Relaxed structures: InGa5As2Sb4

One point defect at a time was put into InGa5As2Sb4: As-on-Sb antisite (site 1 of 4); Sb vacancy (site 3 of 4); Sb interstitial. The perfect cell has 24 atoms. Its lattice was held, and the atoms relaxed.

InGa5As2Sb4 (P1), relaxed in PBE (VASP):
24
Lattice="0 8.6778 0 2.5045 -4.3389 -7.0951 -11.2834 2.1695 -0.0047" pbc="T T T"
Sb -1.115 -2.169 -4.474
Sb -5.135 0 -4.505
Sb -1.115 2.17 -4.474
Sb -5.135 4.339 -4.505
Sb -8.796 2.17 -4.44
Sb -8.796 6.509 -4.44
Ga -6.319 2.169 -3.551
Ga -6.319 6.508 -3.551
In -2.531 0.001 -3.46
In -2.531 4.34 -3.46
Ga -9.981 4.339 -3.417
Ga -9.981 8.678 -3.417
Sb -6.258 2.169 -0.891
As -10.078 4.339 -0.894
Sb -6.258 6.508 -0.891
As -10.078 8.678 -0.894
As -2.454 4.339 -0.8
As -2.454 8.678 -0.8
Ga -0.001 0 -0.079
Ga -7.652 4.338 -0.083
Ga -0.001 4.339 -0.079
Ga -7.652 8.677 -0.083
Ga -3.63 2.17 -0.045
Ga -3.63 6.508 -0.045

A neutral As-on-Sb antisite (site 1 of 4) in InGa5As2Sb4 (P1), 24-atom cell, relaxed in PBE (VASP):
24
Lattice="0 8.6778 0 2.5045 -4.3389 -7.0951 -11.2834 2.1695 -0.0047" pbc="T T T"
Ga -8.769 6.51 -7.088
Sb -1.085 -2.197 -4.473
Sb -5.125 -0.025 -4.486
Sb -1.117 2.195 -4.473
Sb -5.179 4.361 -4.505
Sb -8.796 2.168 -4.44
As -8.8 6.511 -4.44
Ga -6.311 2.16 -3.559
Ga -6.457 6.515 -3.599
Ga -9.935 4.428 -3.465
In -2.57 4.353 -3.453
Ga -9.924 8.589 -3.459
In -2.483 -0.016 -3.436
Sb -6.263 2.17 -0.892
As -10.068 4.35 -0.9
Sb -6.277 6.508 -0.922
As -10.07 8.669 -0.902
As -2.449 4.34 -0.793
As -2.439 8.677 -0.767
Ga -7.649 4.346 -0.069
Ga 0.018 4.34 -0.075
Ga -3.643 6.508 -0.053
Ga -7.654 8.67 -0.081
Ga -3.636 2.171 -0.045

A neutral Sb vacancy (site 3 of 4) in InGa5As2Sb4 (P1), 24-atom cell, relaxed in PBE (VASP):
23
Lattice="0 8.6778 0 2.5045 -4.3389 -7.0951 -11.2834 2.1695 -0.0047" pbc="T T T"
Ga -1.006 -2.124 -7.064
Ga -1.066 2.187 -6.994
Sb -5.031 -0.071 -4.46
Sb -8.883 2.191 -4.483
Sb -1.278 2.535 -4.353
Sb -8.531 6.421 -4.41
Sb -1.18 6.362 -4.401
In -3.353 4.579 -3.573
Ga -5.915 6.187 -3.576
In -2.326 0.092 -3.493
Ga -9.904 8.563 -3.455
Ga -6.457 1.892 -3.443
Ga -10.041 4.429 -3.434
As -10.081 4.342 -0.903
As -2.496 4.398 -0.878
Sb -6.181 6.477 -0.872
As -10.077 8.671 -0.914
Sb -6.198 2.24 -0.822
As -2.426 8.69 -0.802
Ga -7.614 8.669 -0.399
Ga -0.033 4.324 -0.146
Ga 0.007 0.011 -0.048
Ga -7.688 4.391 -0.04

A neutral Sb interstitial in InGa5As2Sb4 (P1), 24-atom cell, relaxed in PBE (VASP):
25
Lattice="0 8.6778 0 2.5045 -4.3389 -7.0951 -11.2834 2.1695 -0.0047" pbc="T T T"
Ga -8.581 -2.114 -7.085
Ga -5.24 4.337 -7.076
Ga -0.894 -2.224 -6.99
Ga -0.91 2.247 -7.04
Sb -3.379 -0.002 -6.506
Sb -5.25 -0.063 -4.353
Sb -1.313 2.068 -4.419
Sb -8.84 2.228 -4.386
Sb -4.984 4.351 -4.438
Sb -8.926 6.464 -4.378
Sb -1.081 -2.049 -4.332
Ga -6.331 2.271 -3.566
Ga -6.445 6.331 -3.533
In -2.375 4.389 -3.356
Ga 1.062 2.144 -3.319
Ga -9.912 8.711 -3.319
In -2.687 -0.049 -3.151
Ga -7.627 4.315 -1.887
Sb -5.972 1.835 -0.906
Sb -5.998 6.834 -0.921
As -10.044 4.387 -0.803
As -10.092 8.677 -0.812
As -2.421 4.351 -0.704
As -2.218 8.685 -0.576
Ga -11.268 6.485 -0.024
